Computed properties of Cs3Ag2Br (P4/mmm)

Cs3Ag2Br was built from Cs3Au2I (P4/mmm) by replacing Au by Ag, then replacing I by Br.

HSE06: hybrid DFT (our DFT code), gave the structure
r2SCAN: meta-GGA DFT (our DFT code), relaxed for itself
SevenNet-l3i5: machine-learned potential, relaxed for itself
SCAN: meta-GGA DFT (GPAW), at the HSE06 geometry

Computing times, on virtual CPUs of a shared AMD EPYC server
Method | k-points | One run
HSE06 (our DFT code) | 6×6×2 | 48 s on 2 CPUs
r2SCAN (our DFT code) | 6×6×2 | 28 s on 1 CPU
SCAN (GPAW) | 6×6×2 | not given
TASK (VASP) | 6×6×2 | not given
SCAN0 (VASP) | 4×4×1 | not given
SevenNet-l3i5 | n/a | under 1 s on 1 CPU
One run is the wall time to compute the 6-atom cell from scratch, at fixed geometry with those k-points, plus any analysis of its bands, orbitals and charges, which differs between methods.

The formation energy's elemental references include the Br2 molecule.

The crystal is tetragonal (P4/mmm). Its primitive cell in extended XYZ format, in Å:
6
Lattice="4.4659 0 0 0 4.4659 0 0 0 13.683" pbc="T T T"
Br 2.233 2.233 6.842
Cs 0 0 0
Cs 0 0 4.714
Cs 0 0 8.969
Ag 2.233 2.233 2.301
Ag 2.233 2.233 11.382

Property | Method and value
Band gap (eV) | HSE06 gives 0.41, r2SCAN gives 0.50, SCAN gives 0.67
Formation energy (eV/atom) | HSE06 gives −0.572, r2SCAN gives −0.633, SevenNet-l3i5 gives −0.546
Volume per atom (Å³) | HSE06 gives 45.48, r2SCAN gives 42.69, SevenNet-l3i5 gives 44.51
Bulk modulus (GPa) | SevenNet-l3i5 gives 12
Harmonic-mean hole mass (m_e) | r2SCAN gives 0.22
Shear modulus (GPa) | SevenNet-l3i5 gives 5
Debye temperature from elasticity (K) | SevenNet-l3i5 gives 98
Highest TO phonon at Γ (cm⁻¹) | HSE06 gives 75, r2SCAN gives 81, SevenNet-l3i5 gives 75

In HSE06 the gap is indirect. TASK in the program VASP disagrees on the band gap, giving 1.68 eV. SCAN0 typically makes a semiconductor's gap 0.7 eV too wide. The hybrid SCAN0 in the program VASP disagrees on the band gap, giving 1.31 eV.

At 0 K, HSE06 finds no imaginary vibration at the zone centre.